Crystal record: Ga4Al2PAs5 (Cm)

The starting structure is that of GaAs (F-43m), with 1/6 of the As replaced by P and 1/3 of the Ga replaced by Al in one ordered arrangement.

How was it computed?
Structure relaxed by PBEsol in the program VASP. Also run on that structure: the hybrid PBE0@PBE (GPAW). Relaxed separately: the machine-learned potential PET-OMat-S.

Computing times, on virtual CPUs of a shared server
Method | k-points | One run
PBEsol (VASP) | 6×4×6 | not given
r2SCAN (GPAW) | 6×4×6 | 18 min on 4 CPUs
PBE0@PBE (GPAW) | 3×2×3 | 4.8 min on 2 CPUs
PET-OMat-S | n/a | under 1 s on 1 CPU
One run is the wall time to compute the 12-atom cell from scratch, at fixed geometry with those k-points, plus any analysis of its bands, orbitals and charges, which differs between methods.

The formation energy's elemental references include orthorhombic P.

Where are the atoms?
data_Ga4Al2PAs5
_symmetry_space_group_name_H-M 'Cm'
_symmetry_Int_Tables_number 8
_cell_length_a 20.674
_cell_length_b 3.986
_cell_length_c 6.893
_cell_angle_alpha 90
_cell_angle_beta 109.41
_cell_angle_gamma 90
loop_
_atom_site_label
_atom_site_fract_x
_atom_site_fract_y
_atom_site_fract_z
Al1 0.9967 0 0.9955
Al2 0.8349 0 0.5085
P1 0.8746 0 0.8755
Ga1 0.5003 0 0.5008
Ga2 0.335 0 0.9953
Ga3 0.166 0 0.4983
Ga4 0.6673 0 0.0014
As1 0.375 0 0.3747
As2 0.209 0 0.8743
As3 0.0409 0 0.3725
As4 0.7091 0 0.3772
As5 0.5411 0 0.876

What does the calculation predict?
Property | Method and value
Band gap (eV) | PBEsol gives 0.93, PBE0@PBE gives 2.43
Formation energy (eV/atom) | PBEsol gives −0.366, PET-OMat-S gives −0.396
Volume per atom (Å³) | PBEsol gives 22.33, PET-OMat-S gives 23.22
Bulk modulus (GPa) | PET-OMat-S gives 64
Harmonic-mean electron mass (m_e) | PBEsol gives 0.080

In PBEsol the gap is direct; the valence edge is mainly As p; the conduction edge is mainly Ga s and As s.

What is known of its stability?
At 0 K, PET-OMat-S finds no imaginary vibration in a supercell of 48 atoms.